Computed properties of Zr5Tl (Cmmm)

This crystal was derived from Zr5In (Cmmm) by replacing In by Tl.

Method
VASP relaxed the cell in r2SCAN, with PBE PAW potentials (Zr_sv, Tl_d), a 450 eV cutoff, Gaussian smearing of 0.1 eV. That geometry also served for RPA@r2SCAN (VASP). A copy was also relaxed with PBEsol (GPAW) and the machine-learned potential PET-OMAD-S.

Computing times, on virtual CPUs of a shared Intel Xeon server
Method | k-points | One run
r2SCAN (VASP) | 8×8×8 | not given
r2SCAN (GPAW) | 8×8×8 | 7.1 min on 8 CPUs
PBEsol (GPAW) | 8×8×8 | 2.2 min on 6 CPUs
RPA@r2SCAN (VASP) | n/a | not given
PET-OMAD-S | n/a | under 1 s on 1 CPU
One run is the wall time to compute the 6-atom cell from scratch, at fixed geometry with those k-points, plus any analysis of its bands, orbitals and charges, which differs between methods. The RPA's time for a cell covers about twenty starts of its program, on the primitive cell and several k-meshes, which count as one run.

The RPA's numerical error is about 5 meV per atom in a crystal with a clear gap and 15 in one without, or at times three times that, so it doesn't resolve smaller differences. The density of states is a broadened average over interpolated bands, and can be 20% or more from the value at the Fermi level itself.

Structure
data_Zr5Tl
_symmetry_space_group_name_H-M 'Cmmm'
_symmetry_Int_Tables_number 65
_cell_length_a 4.462
_cell_length_b 13.923
_cell_length_c 4.416
_cell_angle_alpha 90
_cell_angle_beta 90
_cell_angle_gamma 90
loop_
_atom_site_label
_atom_site_fract_x
_atom_site_fract_y
_atom_site_fract_z
Zr1 0 0 0
Zr2 0 0.3336 0
Zr3 0 0.1678 0.5
Tl1 0 0.5 0.5

Properties
Property | r2SCAN | PBEsol | RPA@r2SCAN | PET-OMAD-S
Formation energy (eV/atom) | −0.087 | −0.117 | −0.080 | −0.112
Volume per atom (Å³) | 22.86 | 21.86 | n/a | 21.93
Bulk modulus (GPa) | n/a | n/a | n/a | 94
Density of states at E_F (states/eV per atom) | 1.11 | 1.14 | n/a | n/a

It has no band gap in r2SCAN, and the states at the Fermi level are mainly Zr d.

Stability
At 0 K, PET-OMAD-S finds no imaginary vibration in a supercell of 12 atoms.